Relaxed structures: Nb2Fe3Co

In Nb2Fe3Co, one Co atom in 4 was replaced by Ga, Pd or Au. All runs used one cell of 24 atoms, in which the atoms and the lattice relaxed.

Nb2Fe3Co (R-3m), spin-polarized, relaxed in r2SCAN+rVV10:
{"group": "R-3m", "cell": {"a": 4.874, "c": 11.804}, "sites": [["Co", "3a", 0, 0, 0], ["Fe", "9d", 0, 0.5, 0.5], ["Nb", "6c", 0, 0, 0.3748]]}

Ga substituting for Co in Nb2Fe3Co (R-3m), 1 in 4, spin-polarized, relaxed in r2SCAN:
{"group": "R-3m", "cell": {"a": 9.753, "c": 11.945}, "sites": [["Co", "9e", 0, 0.5, 0], ["Fe", "18g", 0, 0.25, 0.5], ["Fe", "18h", 0.0841, 0.1681, 0.171], ["Ga", "3a", 0, 0, 0], ["Nb", "6c", 0, 0, 0.3771], ["Nb", "18h", 0.0019, 0.501, 0.375]]}

Ga substituting for Co in Nb2Fe3Co (R-3m), 1 in 4, spin-polarized, relaxed in PBEsol:
{"group": "R-3m", "cell": {"a": 9.432, "c": 11.779}, "sites": [["Co", "9e", 0, 0.5, 0], ["Fe", "18g", 0, 0.2495, 0.5], ["Fe", "18h", 0.0845, 0.1689, 0.1688], ["Ga", "3a", 0, 0, 0], ["Nb", "6c", 0, 0, 0.377], ["Nb", "18h", 0.0044, 0.5022, 0.3766]]}

Ga substituting for Co in Nb2Fe3Co (R-3m), 1 in 4, spin-polarized, relaxed in r2SCAN+rVV10:
{"group": "R-3m", "cell": {"a": 9.716, "c": 11.913}, "sites": [["Co", "9e", 0, 0.5, 0], ["Fe", "18g", 0, 0.2499, 0.5], ["Fe", "18h", 0.084, 0.1681, 0.1709], ["Ga", "3a", 0, 0, 0], ["Nb", "6c", 0, 0, 0.377], ["Nb", "18h", 0.0018, 0.5009, 0.375]]}

Pd substituting for Co in Nb2Fe3Co (R-3m), 1 in 4, spin-polarized, relaxed in r2SCAN:
{"group": "R-3m", "cell": {"a": 9.783, "c": 12.013}, "sites": [["Co", "9e", 0, 0.5, 0], ["Fe", "18g", 0, 0.2505, 0.5], ["Fe", "18h", 0.0839, 0.1679, 0.1734], ["Nb", "6c", 0, 0, 0.378], ["Nb", "18h", 0.0019, 0.501, 0.3736], ["Pd", "3a", 0, 0, 0]]}

Pd substituting for Co in Nb2Fe3Co (R-3m), 1 in 4, spin-polarized, relaxed in PBEsol:
{"group": "R-3m", "cell": {"a": 9.396, "c": 11.927}, "sites": [["Co", "9e", 0, 0.5, 0], ["Fe", "18g", 0, 0.2502, 0.5], ["Fe", "18h", 0.0842, 0.1685, 0.1719], ["Nb", "6c", 0, 0, 0.379], ["Nb", "18h", 0.0049, 0.5024, 0.3774], ["Pd", "3a", 0, 0, 0]]}

Pd substituting for Co in Nb2Fe3Co (R-3m), 1 in 4, spin-polarized, relaxed in r2SCAN+rVV10:
{"group": "R-3m", "cell": {"a": 9.746, "c": 11.981}, "sites": [["Co", "9e", 0, 0.5, 0], ["Fe", "18g", 0, 0.2505, 0.5], ["Fe", "18h", 0.0839, 0.1678, 0.1734], ["Nb", "6c", 0, 0, 0.3783], ["Nb", "18h", 0.002, 0.501, 0.3736], ["Pd", "3a", 0, 0, 0]]}

Au substituting for Co in Nb2Fe3Co (R-3m), 1 in 4, spin-polarized, relaxed in r2SCAN:
{"group": "R-3m", "cell": {"a": 9.799, "c": 12.057}, "sites": [["Au", "3a", 0, 0, 0], ["Co", "9e", 0, 0.5, 0], ["Fe", "18g", 0, 0.2502, 0.5], ["Fe", "18h", 0.0843, 0.1687, 0.1754], ["Nb", "6c", 0, 0, 0.3792], ["Nb", "18h", 0.0041, 0.5021, 0.3736]]}

Au substituting for Co in Nb2Fe3Co (R-3m), 1 in 4, spin-polarized, relaxed in PBEsol:
{"group": "R-3m", "cell": {"a": 9.42, "c": 11.978}, "sites": [["Au", "3a", 0, 0, 0], ["Co", "9e", 0, 0.5, 0], ["Fe", "18g", 0, 0.25, 0.5], ["Fe", "18h", 0.0847, 0.1695, 0.1734], ["Nb", "6c", 0, 0, 0.3798], ["Nb", "18h", 0.0074, 0.5037, 0.3777]]}

Au substituting for Co in Nb2Fe3Co (R-3m), 1 in 4, spin-polarized, relaxed in r2SCAN+rVV10:
{"group": "R-3m", "cell": {"a": 9.762, "c": 12.024}, "sites": [["Au", "3a", 0, 0, 0], ["Co", "9e", 0, 0.5, 0], ["Fe", "18g", 0, 0.2503, 0.5], ["Fe", "18h", 0.0844, 0.1687, 0.1753], ["Nb", "6c", 0, 0, 0.3794], ["Nb", "18h", 0.0041, 0.5021, 0.3737]]}
